Computed properties of Cu2Co3In3 (P-62m)

This crystal was modelled from Pd2Au3In3 (P-62m) by replacing Au by Co, then replacing Pd by Cu.

Method
The geometry is from r2SCAN (VASP, 500 eV cutoff) under symmetry constraints. Single-point runs followed with optPBE-vdW (VASP). Values from PBEsol (VASP) and the machine-learned potential PET-OMat-S follow a separate relaxation.

Computing times, on virtual CPUs of a shared Intel Xeon server
Method | k-points | One run
r2SCAN (VASP) | 7×7×10 | not given
PBEsol (VASP) | 7×7×10 | not given
optPBE-vdW (VASP) | 7×7×10 | not given
PET-OMat-S | n/a | under 1 s on 1 CPU
PBEsol+DMFT (w2dynamics) | 12×8×8 | 7.5 min on 8 CPUs
One run is the wall time to compute the 8-atom cell from scratch, at fixed geometry with those k-points, plus any analysis of its bands, orbitals and charges, which differs between methods. DMFT's k-points and times are for primitive cells, which can have fewer atoms, and one run covers its bands and all the iterations of its loop.

A machine-learned potential finds that this structure, once disturbed, distorts and gains at least 86 meV per atom. r2SCAN tends to overstate a metal's moments. optPBE-vdW is a nonlocal van der Waals functional whose exchange was fitted to molecular dimers. The density of states is a broadened average over interpolated bands, and can be 20% or more from the value at the Fermi level itself. The spins were started parallel, and another order may lie lower.

Properties
Method | Formation energy (eV/atom) | Spin moment per atom (μB) | Volume per atom (Å³) | Density of states at E_F (states/eV per atom)
r2SCAN | 0.261 | 0.59 | 15.90 | 0.42
PBEsol | 0.287 | 0.37 | 15.07 | 1.16
PET-OMat-S | 0.273 | n/a | 15.94 | n/a
optPBE-vdW | n/a | 0.43 | n/a | 1.17

It has no band gap in r2SCAN. Dynamical mean-field theory (PBEsol+DMFT in w2dynamics; U = 7.3 eV and J = 0.88 eV on Co d) describes the paramagnet at 600 K. Such results depend on U and J. The paramagnet is a Fermi liquid. It has a mass enhancement of 2.7 and unscreened d moments of up to 0.9 μB.

Stability
At 0 K, PET-OMat-S finds it unstable, with imaginary vibration at the zone centre (down to 43i cm⁻¹). In r2SCAN it is unstable against its elements.

Structure
The crystal is hexagonal (P-62m). Its primitive cell in fractional coordinates:
a, b, c = 6.15, 6.15, 3.883 Å; α, β, γ = 90°, 90°, 120°
Cu 0.3333 0.6667 0
Cu 0.6667 0.3333 0
In 0.6414 0 0.5
In 0.3586 0.3586 0.5
In 0 0.6414 0.5
Co 0.2225 0 0
Co 0.7775 0.7775 0
Co 0 0.2225 0